Monoclinic Ga2Ge2O7 from first principles

The starting structure is a calculated one from the Alexandria database (agm005570594).

The DFT code relaxed the cell in HSE06, with the DFT code's soft PAW datasets, plane waves to 420 eV, Gaussian smearing of 0.02 eV. A copy was also relaxed with r2SCAN, the machine-learned potential MACE-MPA-0 and r2SCAN+D3(BJ)-ATM.

Computing times, on virtual CPUs of a shared AMD EPYC server
Method | k-points | One run
HSE06 | 4×2×4 | 89 s on 2 CPUs
r2SCAN | 4×2×4 | 65 s on 1 CPU
r2SCAN+D3(BJ)-ATM | 4×2×4 | 51 s on 1 CPU
MACE-MPA-0 | n/a | under 1 s on 1 CPU
One run is the wall time to compute the 22-atom cell from scratch, at fixed geometry with those k-points, plus any analysis of its bands, orbitals and charges, which differs between methods.

{"space_group": "P21/c (No. 14)", "abc_angstrom": [4.989, 9.715, 5.614], "angles": [90, 103.28, 90], "sites": [["O", "2a", 0, 0, 0], ["O", "4e", 0.1012, 0.7832, 0.3249], ["O", "4e", 0.3063, 0.5009, 0.1428], ["O", "4e", 0.421, 0.291, 0.4968], ["Ga", "4e", 0.3398, 0.6872, 0.1586], ["Ge", "4e", 0.1576, 0.3977, 0.3235]]}

Ga has 5 O at 1.82 to 2.04 Å; Ge has 4 O at 1.71 to 1.78 Å.

At 0 K, PBEsol in a DFT program finds a vibration that is very soft or unstable.

Property | HSE06 | r2SCAN | MACE-MPA-0 | r2SCAN+D3(BJ)-ATM
Band gap (eV) | 4.56 | 3.36 | n/a | 3.40
Formation energy (eV/atom) | −1.783 | −1.885 | −1.869 | −1.908
Volume per atom (Å³) | 12.04 | 11.94 | 12.42 | 11.85
Bulk modulus (GPa) | n/a | n/a | 97 | n/a
Harmonic-mean electron mass (m_e) | n/a | 0.311 | n/a | 0.312
Shear modulus (GPa) | n/a | n/a | 50 | n/a

In HSE06 the gap is direct.